Relaxed structures: Pb4GeSTe4

In Pb4GeSTe4, every Pb atom was replaced by Zn, Cd, Eu or Hg. Each began in the structure of Pb4GeSTe4, and the atoms and the lattice relaxed within its symmetry.

Pb4GeSTe4 (I4mm), unstable to distortion according to a learned potential, relaxed in PBEsol:
{"group": "I4mm", "cell": {"a": 4.433, "c": 31.425}, "sites": [["Ge", "2a", 0, 0, 0.3119], ["Pb", "2a", 0, 0, 0.1048], ["Pb", "2a", 0, 0, 0.4964], ["Pb", "2a", 0, 0, 0.7007], ["Pb", "2a", 0, 0, 0.8976], ["S", "2a", 0, 0, 0.3904], ["Te", "2a", 0, 0, 0.2044], ["Te", "2a", 0, 0, 0.5952], ["Te", "2a", 0, 0, 0.8], ["Te", "2a", 0, 0, 0.9984]]}

Zn4GeSTe4 (I4mm), unstable to distortion according to a learned potential, relaxed in r2SCAN:
{"group": "I4mm", "cell": {"a": 3.92, "c": 31.135}, "sites": [["Ge", "2a", 0, 0, 0.3156], ["S", "2a", 0, 0, 0.3893], ["Te", "2a", 0, 0, 0.1962], ["Te", "2a", 0, 0, 0.5895], ["Te", "2a", 0, 0, 0.8016], ["Te", "2a", 0, 0, 0.9831], ["Zn", "2a", 0, 0, 0.1103], ["Zn", "2a", 0, 0, 0.5044], ["Zn", "2a", 0, 0, 0.7112], ["Zn", "2a", 0, 0, 0.8989]]}

Cd4GeSTe4 (I4mm), unstable to distortion according to a learned potential, relaxed in r2SCAN:
{"group": "I4mm", "cell": {"a": 4.129, "c": 32.756}, "sites": [["Cd", "2a", 0, 0, 0.1103], ["Cd", "2a", 0, 0, 0.5028], ["Cd", "2a", 0, 0, 0.7141], ["Cd", "2a", 0, 0, 0.8966], ["Ge", "2a", 0, 0, 0.3158], ["S", "2a", 0, 0, 0.3866], ["Te", "2a", 0, 0, 0.1977], ["Te", "2a", 0, 0, 0.5897], ["Te", "2a", 0, 0, 0.8043], ["Te", "2a", 0, 0, 0.9821]]}

Eu4GeSTe4 (I4mm), spin-polarized, unstable to distortion according to a learned potential, relaxed in r2SCAN:
{"group": "I4mm", "cell": {"a": 4.495, "c": 32.062}, "sites": [["Eu", "2a", 0, 0, 0.0999], ["Eu", "2a", 0, 0, 0.493], ["Eu", "2a", 0, 0, 0.7003], ["Eu", "2a", 0, 0, 0.8975], ["Ge", "2a", 0, 0, 0.3174], ["S", "2a", 0, 0, 0.3962], ["Te", "2a", 0, 0, 0.2011], ["Te", "2a", 0, 0, 0.5958], ["Te", "2a", 0, 0, 0.8022], ["Te", "2a", 0, 0, 0.9965]]}

Hg4GeSTe4 (I4mm), unstable to distortion according to a learned potential, relaxed in r2SCAN:
{"group": "I4mm", "cell": {"a": 4.131, "c": 32.915}, "sites": [["Ge", "2a", 0, 0, 0.3196], ["Hg", "2a", 0, 0, 0.1093], ["Hg", "2a", 0, 0, 0.5016], ["Hg", "2a", 0, 0, 0.7045], ["Hg", "2a", 0, 0, 0.8977], ["S", "2a", 0, 0, 0.3886], ["Te", "2a", 0, 0, 0.1996], ["Te", "2a", 0, 0, 0.5908], ["Te", "2a", 0, 0, 0.8054], ["Te", "2a", 0, 0, 0.9829]]}

Hg4GeSTe4 (I4mm), held on the lattice of Pb4GeSTe4, relaxed in PBEsol:
{"group": "I4mm", "cell": {"a": 4.434, "c": 31.513}, "sites": [["Ge", "2a", 0, 0, 0.3312], ["Hg", "2a", 0, 0, 0.0977], ["Hg", "2a", 0, 0, 0.4944], ["Hg", "2a", 0, 0, 0.6838], ["Hg", "2a", 0, 0, 0.9046], ["S", "2a", 0, 0, 0.4027], ["Te", "2a", 0, 0, 0.1901], ["Te", "2a", 0, 0, 0.5869], ["Te", "2a", 0, 0, 0.8179], ["Te", "2a", 0, 0, 0.9907]]}

Hg4GeSTe4 (I4mm), held on the lattice of Pb4GeSTe4, relaxed in r2SCAN:
{"group": "I4mm", "cell": {"a": 4.496, "c": 32.558}, "sites": [["Ge", "2a", 0, 0, 0.3345], ["Hg", "2a", 0, 0, 0.0987], ["Hg", "2a", 0, 0, 0.4956], ["Hg", "2a", 0, 0, 0.6799], ["Hg", "2a", 0, 0, 0.9057], ["S", "2a", 0, 0, 0.4022], ["Te", "2a", 0, 0, 0.1876], ["Te", "2a", 0, 0, 0.5855], ["Te", "2a", 0, 0, 0.8217], ["Te", "2a", 0, 0, 0.9888]]}
